Relaxed structures: HfNbAlC

The amount of Zr in HfNbAlC was varied, by putting it in place of one Nb atom (site 1 of 2) in cells of 48 and 16 atoms. In each cell the atoms and the lattice relaxed.

HfNbAlC (P-6m2), relaxed in PBE:
{"group": "P-6m2", "cell": {"a": 3.177, "c": 28.502}, "sites": [["Al", "1c", "1/3", "2/3", 0], ["Al", "1d", "1/3", "2/3", 0.5], ["Al", "2i", "2/3", "1/3", 0.25], ["C", "2g", 0, 0, 0.1213], ["C", "2g", 0, 0, 0.3714], ["Hf", "2h", "1/3", "2/3", 0.167], ["Hf", "2i", "2/3", "1/3", 0.4169], ["Nb", "2h", "1/3", "2/3", 0.3283], ["Nb", "2i", "2/3", "1/3", 0.0782]]}

Zr substituting for Nb (site 1 of 2) in HfNbAlC (P-6m2), 8.33% Zr, relaxed in PBE:
{"group": "P31m", "cell": {"a": 5.523, "c": 28.506}, "sites": [["Al", "1a", 0, 0, 0.3761], ["Al", "1a", 0, 0, 0.8744], ["Al", "2b", "1/3", "2/3", 0.3758], ["Al", "2b", "1/3", "2/3", 0.8744], ["Al", "3c", 0, 0.6441, 0.124], ["Al", "3c", 0, 0.666, 0.6251], ["C", "3c", 0, 0.3322, 0.0029], ["C", "3c", 0, 0.3332, 0.4969], ["C", "3c", 0, 0.3333, 0.7533], ["C", "3c", 0, 0.3368, 0.2476], ["Hf", "1a", 0, 0, 0.5423], ["Hf", "1a", 0, 0, 0.7079], ["Hf", "2b", "1/3", "2/3", 0.5423], ["Hf", "2b", "1/3", "2/3", 0.7079], ["Hf", "3c", 0, 0.6671, 0.9574], ["Hf", "3c", 0, 0.6691, 0.2927], ["Nb", "1a", 0, 0, 0.0471], ["Nb", "2b", "1/3", "2/3", 0.0452], ["Nb", "2b", "1/3", "2/3", 0.205], ["Nb", "3c", 0, 0.6665, 0.4539], ["Nb", "3c", 0, 0.6666, 0.7963], ["Zr", "1a", 0, 0, 0.2009]]}

Zr substituting for Nb (site 1 of 2) in HfNbAlC (P-6m2), 25% Zr, relaxed in PBE:
16
Lattice="1.6045 -2.7791 0 1.6045 2.7791 0 0 0 28.6017" pbc="T T T"
C 0 0 0.014
Nb 1.605 -0.926 1.221
Al 1.605 0.926 3.464
Zr 1.605 -0.926 5.862
C 0 0 7.178
Hf 1.605 0.926 8.436
Al 1.605 -0.926 10.807
Nb 1.605 0.926 13.036
C 0 0 14.252
Hf 1.605 -0.926 15.539
Al 1.605 0.926 17.893
Hf 1.605 -0.926 20.247
C 0 0 21.529
Nb 1.605 0.926 22.747
Al 1.605 -0.926 24.965
Hf 1.605 0.926 27.323
